Cu2MnGeSe3Te (Cm)

Cu2MnGeSe3Te was derived from Cu2CdGeSe3Te (Cm) by replacing Cd by Mn.

How was it computed?
r2SCAN: meta-GGA DFT (our DFT code), gave the structure
HSE06: hybrid DFT (our DFT code), relaxed for itself
PBEsol: plane-wave DFT (our DFT code), relaxed for itself

Computing times, on virtual CPUs of a shared AMD EPYC server
Method | k-points | One run
r2SCAN (our DFT code) | 7×7×6 | 1.9 min on 4 CPUs
PBEsol (our DFT code) | 7×7×6 | 2 min on 2 CPUs
LAK (VASP) | 7×7×6 | not given
HSE06 (our DFT code) | 7×7×6 | 3 min on 16 CPUs
HSEsol (our DFT code) | 7×7×6 | 2.3 min on 16 CPUs
One run is the wall time to compute the 8-atom cell from scratch, at fixed geometry with those k-points, plus any analysis of its bands, orbitals and charges, which differs between methods.

Spin-orbit coupling is left out of the properties listed below, though the crystal holds Te. The formation energy's elemental references include antiferromagnetic fcc Mn. Bulk Cu2MnGeSe3Te was computed with parallel spins. At its relaxed geometry under PBEsol, the lower of two antiparallel starts ends within 15 meV per magnetic atom, so the true order is left open.

Where are the atoms?
The crystal is monoclinic (Cm). Its primitive cell in POSCAR format:
Cu2MnGeSe3Te
1.0
-4.0868 2.4002 -3.3212
4.0868 2.4002 -3.3212
0 -6.9312 -0.038
Cu Ge Se Mn Te
2 1 3 1 1
Direct
0.7634 0.237 0.0025
0.237 0.7634 0.0025
0.9824 0.9824 0.4871
0.8772 0.8772 0.7479
0.0969 0.6237 0.2269
0.6237 0.0969 0.2269
0.4957 0.4957 0.4693
0.3714 0.3714 0.7593

What is known of its stability?
At 0 K, r2SCAN finds no imaginary vibration at the zone centre.

What does the calculation predict?
Band gap (eV): r2SCAN gives 0.05, HSE06 gives 0.93, PBEsol gives 0.00
Formation energy (eV/atom): r2SCAN gives −0.391, HSE06 gives −0.477, PBEsol gives −0.177
Spin moment per atom (μB): r2SCAN gives 0.62, HSE06 gives 0.62, PBEsol gives 0.58
Volume per atom (Å³): r2SCAN gives 23.61, HSE06 gives 24.07, PBEsol gives 22.79

The r2SCAN gap is so narrow that the bands may be crossed or inverted. rMGGAC in the program VASP has no result, as it failed a test of convergence.